Relaxed structures: SnSe2

A uniaxial stress strained SnSe2 along [100]. Positive strain is tensile. The atoms and the rest of the lattice relaxed, so that the only stress is the imposed one.

SnSe2 (Ibam), unstable to distortion according to a learned potential, relaxed in LDA (SIESTA):
{"group": "Ibam", "cell": {"a": 5.897, "b": 8.959, "c": 6.588}, "sites": [["Se", "8j", 0.2444, 0.3554, 0.5], ["Sn", "4a", 0, 0, 0.25]]}

SnSe2 (Ibam), +0.5% uniaxial strain along [100], relaxed in r2SCAN+D3(BJ) (VASP):
{"group": "Ibam", "cell": {"a": 6.402, "b": 9.27, "c": 6.655}, "sites": [["Se", "8j", 0.2277, 0.1374, 0], ["Sn", "4a", 0, 0, 0.25]]}

SnSe2 (Ibam), +0.5% uniaxial strain along [100], relaxed in PBE+D3(BJ) (VASP):
{"group": "Ibam", "cell": {"a": 6.171, "b": 9.228, "c": 6.649}, "sites": [["Se", "8j", 0.2407, 0.14, 0], ["Sn", "4a", 0, 0, 0.25]]}

SnSe2 (Ibam), +0.5% uniaxial strain along [100], relaxed in LDA (SIESTA):
{"group": "Ibam", "cell": {"a": 5.928, "b": 8.922, "c": 6.59}, "sites": [["Se", "8j", 0.2453, 0.3553, 0.5], ["Sn", "4a", 0, 0, 0.25]]}

SnSe2 (Ibam), +1% uniaxial strain along [100], relaxed in r2SCAN+D3(BJ) (VASP):
{"group": "Ibam", "cell": {"a": 6.434, "b": 9.23, "c": 6.656}, "sites": [["Se", "8j", 0.2269, 0.1378, 0], ["Sn", "4a", 0, 0, 0.25]]}

SnSe2 (Ibam), +1% uniaxial strain along [100], relaxed in PBE+D3(BJ) (VASP):
{"group": "Ibam", "cell": {"a": 6.202, "b": 9.187, "c": 6.652}, "sites": [["Se", "8j", 0.2399, 0.1402, 0], ["Sn", "4a", 0, 0, 0.25]]}

SnSe2 (Ibam), +1% uniaxial strain along [100], relaxed in LDA (SIESTA):
{"group": "Ibam", "cell": {"a": 5.957, "b": 8.888, "c": 6.592}, "sites": [["Se", "8j", 0.246, 0.3552, 0.5], ["Sn", "4a", 0, 0, 0.25]]}

SnSe2 (Ibam), +1.5% uniaxial strain along [100], relaxed in r2SCAN+D3(BJ) (VASP):
{"group": "Ibam", "cell": {"a": 6.465, "b": 9.2, "c": 6.657}, "sites": [["Se", "8j", 0.2259, 0.1381, 0], ["Sn", "4a", 0, 0, 0.25]]}

SnSe2 (Ibam), +1.5% uniaxial strain along [100], relaxed in PBE+D3(BJ) (VASP):
{"group": "Ibam", "cell": {"a": 6.232, "b": 9.155, "c": 6.653}, "sites": [["Se", "8j", 0.239, 0.1405, 0], ["Sn", "4a", 0, 0, 0.25]]}

SnSe2 (Ibam), +1.5% uniaxial strain along [100], relaxed in LDA (SIESTA):
{"group": "Ibam", "cell": {"a": 5.987, "b": 8.855, "c": 6.594}, "sites": [["Se", "8j", 0.2471, 0.355, 0.5], ["Sn", "4a", 0, 0, 0.25]]}

SnSe2 (Ibam), +1.5% uniaxial strain along [100], other dimensions held, relaxed in r2SCAN+D3(BJ) (VASP):
{"group": "Ibam", "cell": {"a": 6.465, "b": 9.301, "c": 6.653}, "sites": [["Se", "8j", 0.2251, 0.1374, 0], ["Sn", "4a", 0, 0, 0.25]]}

SnSe2 (Ibam), +1.5% uniaxial strain along [100], other dimensions held, relaxed in PBE+D3(BJ) (VASP):
{"group": "Ibam", "cell": {"a": 6.232, "b": 9.258, "c": 6.648}, "sites": [["Se", "8j", 0.238, 0.1398, 0], ["Sn", "4a", 0, 0, 0.25]]}

SnSe2 (Ibam), +1.5% uniaxial strain along [100], other dimensions held, relaxed in LDA (SIESTA):
{"group": "Ibam", "cell": {"a": 5.987, "b": 8.957, "c": 6.588}, "sites": [["Se", "8j", 0.2486, 0.3554, 0.5], ["Sn", "4a", 0, 0, 0.25]]}
